Relaxed structures: LiCl

Films of LiCl with (110) faces were cut to different thicknesses. Each has the bulk's composition, and bare surfaces. The in-plane lattice was held at the bulk's, and all atoms relaxed.

LiCl (Fm-3m), relaxed in r2SCAN:
{"group": "Fm-3m", "cell": {"a": 5.113}, "sites": [["Cl", "4b", 0, 0, 0.5], ["Li", "4a", 0, 0, 0]]}

The (110) surface of LiCl (Fm-3m), 3.6 Å film, relaxed in r2SCAN:
4
Lattice="3.6152 0 0 0 5.1127 0 0 0 14.7893" pbc="T T F"
Cl 1.808 0 6.431
Li 1.808 2.556 6.944
Li 0 0 7.845
Cl 0 2.556 8.358

The (110) surface of LiCl (Fm-3m), 8.9 Å film, relaxed in r2SCAN:
10
Lattice="3.6152 0 0 0 5.1127 0 0 0 20.157" pbc="T T F"
Cl 1.808 0 6.45
Li 1.808 2.556 6.731
Li 0 0 8.121
Cl 0 2.556 8.266
Cl 1.808 0 10.079
Li 1.808 2.556 10.079
Cl 0 2.556 11.891
Li 0 0 12.036
Li 1.808 2.556 13.426
Cl 1.808 0 13.707

The (110) surface of LiCl (Fm-3m), 8.9 Å film, relaxed in PBEsol:
10
Lattice="3.581 0 0 0 5.0643 0 0 0 20.157" pbc="T T F"
Cl 1.79 0 6.478
Li 1.79 2.532 6.755
Li 0 0 8.147
Cl 0 2.532 8.288
Cl 1.79 0 10.079
Li 1.79 2.532 10.079
Cl 0 2.532 11.869
Li 0 0 12.01
Li 1.79 2.532 13.403
Cl 1.79 0 13.679

The (110) surface of LiCl (Fm-3m), 14.3 Å film, relaxed in r2SCAN:
16
Lattice="3.6152 0 0 0 5.1127 0 0 0 25.5248" pbc="T T F"
Cl 1.808 0 6.402
Li 1.808 2.556 6.718
Li 0 0 8.035
Cl 0 2.556 8.239
Cl 1.808 0 10.04
Li 1.808 2.556 10.146
Li 0 0 11.79
Cl 0 2.556 11.867
Cl 1.808 0 13.658
Li 1.808 2.556 13.735
Li 0 0 15.379
Cl 0 2.556 15.485
Cl 1.808 0 17.286
Li 1.808 2.556 17.489
Li 0 0 18.807
Cl 0 2.556 19.122

The (110) surface of LiCl (Fm-3m), 19.7 Å film, relaxed in r2SCAN:
22
Lattice="3.6152 0 0 0 5.1127 0 0 0 30.8925" pbc="T T F"
Cl 1.808 0 6.38
Li 1.808 2.556 6.691
Li 0 0 8.018
Cl 0 2.556 8.213
Cl 1.808 0 10.018
Li 1.808 2.556 10.107
Li 0 0 11.789
Cl 0 2.556 11.836
Cl 1.808 0 13.637
Li 1.808 2.556 13.656
Li 0 0 15.446
Cl 0 2.556 15.446
Li 1.808 2.556 17.237
Cl 1.808 0 17.256
Li 0 0 19.104
Cl 0 2.556 19.056
Li 1.808 2.556 20.785
Cl 1.808 0 20.875
Cl 0 2.556 22.68
Li 0 0 22.875
Li 1.808 2.556 24.202
Cl 1.808 0 24.512

The (110) surface of LiCl (Fm-3m), 19.7 Å film, relaxed in PBEsol:
22
Lattice="3.581 0 0 0 5.0643 0 0 0 30.8925" pbc="T T F"
Cl 1.79 0 6.459
Li 1.79 2.532 6.765
Li 0 0 8.098
Cl 0 2.532 8.288
Cl 1.79 0 10.064
Li 1.79 2.532 10.152
Li 0 0 11.826
Cl 0 2.532 11.872
Cl 1.79 0 13.653
Li 1.79 2.532 13.671
Li 0 0 15.446
Cl 0 2.532 15.446
Cl 1.79 0 17.24
Li 1.79 2.532 17.221
Cl 0 2.532 19.021
Li 0 0 19.067
Li 1.79 2.532 20.741
Cl 1.79 0 20.829
Cl 0 2.532 22.604
Li 0 0 22.794
Li 1.79 2.532 24.127
Cl 1.79 0 24.433
